Relaxed structures: SrRuPb2O6

In SrRuPb2O6, a fraction x of the Sr atoms was replaced by Ca. Every composition used one cell of 20 atoms with 2 of these sites, and the atoms and the lattice relaxed.

SrRuPb2O6 (P21/c), spin-polarized, relaxed in r2SCAN (VASP):
{"group": "P2_1/c", "cell": {"a": 5.614, "b": 6.279, "c": 9.985, "beta": 123.41}, "sites": [["O", "4e", 0.1797, 0.6586, 0.9752], ["O", "4e", 0.246, 0.2441, 0.4128], ["O", "4e", 0.3944, 0.5817, 0.7859], ["Pb", "4e", 0.2182, 0.5422, 0.2264], ["Ru", "2d", 0.5, 0, 0.5], ["Sr", "2a", 0, 0, 0]]}

SrCaRu2Pb4O12 (P-1), spin-polarized, relaxed in PBEsol (VASP):
{"group": "P-1", "cell": {"a": 5.64, "b": 6.01, "c": 8.205, "alpha": 89.76, "beta": 89.28, "gamma": 89.94}, "sites": [["Ca", "1h", 0.5, 0.5, 0.5], ["O", "2i", 0.1081, 0.059, 0.282], ["O", "2i", 0.1762, 0.2615, 0.569], ["O", "2i", 0.2137, 0.3394, 0.9597], ["O", "2i", 0.2836, 0.8233, 0.5374], ["O", "2i", 0.3417, 0.7644, 0.9307], ["O", "2i", 0.3948, 0.5574, 0.2241], ["Pb", "2i", 0.01, 0.5423, 0.7571], ["Pb", "2i", 0.49, 0.0469, 0.7327], ["Ru", "1b", 0, 0, 0.5], ["Ru", "1e", 0.5, 0.5, 0], ["Sr", "1a", 0, 0, 0]]}
